Relaxed structures: ScNiO3

In ScNiO3 at 3 GPa, every Ni atom was replaced by Cr or Co. Each began in the structure of ScNiO3, and the atoms and the lattice relaxed at 3 GPa within its symmetry.

ScCrO3 (P4mm), at 3 GPa, spin-polarized, relaxed in PBEsol (VASP):
{"group": "P4mm", "cell": {"a": 3.679, "c": 4.0}, "sites": [["Cr", "1b", 0.5, 0.5, 0.6336], ["O", "1b", 0.5, 0.5, 0.1658], ["O", "2c", 0, 0.5, 0.7165], ["Sc", "1a", 0, 0, 0.9961]]}

ScCoO3 (P4mm), at 3 GPa, spin-polarized, relaxed in PBEsol (VASP):
{"group": "P4mm", "cell": {"a": 3.389, "c": 4.618}, "sites": [["Co", "1b", 0.5, 0.5, 0.5847], ["O", "1b", 0.5, 0.5, 0.1801], ["O", "2c", 0, 0.5, 0.7306], ["Sc", "1a", 0, 0, 0.0025]]}
